Relaxed structures: ZnIn2S4

Sheets with different numbers of (0001) layers were taken from layered ZnIn2S4, stacked as in the bulk. Each sheet stands free in vacuum, and its atoms and in-plane lattice relaxed.

ZnIn2S4 (R3m), relaxed in PBE+D3(BJ) (VASP):
{"group": "R3m", "cell": {"a": 3.883, "c": 36.5}, "sites": [["In", "3a", 0, 0, 0.162], ["In", "3a", 0, 0, 0.9376], ["S", "3a", 0, 0, 0.043], ["S", "3a", 0, 0, 0.3004], ["S", "3a", 0, 0, 0.4608], ["S", "3a", 0, 0, 0.8704], ["Zn", "3a", 0, 0, 0.3912]]}

ZnIn2S4 (R3m), relaxed in PBE+D3 (SIESTA):
{"group": "R3m", "cell": {"a": 3.918, "c": 36.681}, "sites": [["In", "3a", 0, 0, 0.1618], ["In", "3a", 0, 0, 0.9379], ["S", "3a", 0, 0, 0.0425], ["S", "3a", 0, 0, 0.3009], ["S", "3a", 0, 0, 0.4605], ["S", "3a", 0, 0, 0.8703], ["Zn", "3a", 0, 0, 0.3915]]}

A sheet of ZnIn2S4 (R3m), 1 layer, relaxed in PBE+D3(BJ) (VASP):
7
Lattice="3.8829 0 0 -1.9415 3.3627 0 0 0 22.3951" pbc="T T F"
S 0 0 6.523
Zn 0 2.242 6.86
S 0 2.242 9.609
In 0 0 10.828
S 1.941 1.121 12.424
In 1.941 1.121 14.834
S 0 0 15.986

A sheet of ZnIn2S4 (R3m), 1 layer, relaxed in PBE+D3 (SIESTA):
7
Lattice="3.9164 0 0 -1.9582 3.3917 0 0 0 22.3951" pbc="T T F"
S 0 0 6.497
Zn 0 2.261 6.925
S 0 2.261 9.569
In 0 0 10.803
S 1.958 1.131 12.406
In 1.958 1.131 14.845
S 0 0 16.017

A sheet of ZnIn2S4 (R3m), 2 layers, relaxed in PBE+D3(BJ) (VASP):
14
Lattice="3.8803 0 0 -1.9402 3.3605 0 0 0 34.5616" pbc="T T F"
S 0 0 6.407
Zn 0 2.24 6.866
S 0 2.24 9.514
In 0 0 10.757
S 1.94 1.12 12.316
In 1.94 1.12 14.746
S 0 0 15.851
S 1.94 1.12 18.759
Zn 0 0 19.212
S 0 0 21.841
In 1.94 1.12 23.079
S 0 2.24 24.647
In 0 2.24 27.078
S 1.94 1.12 28.219
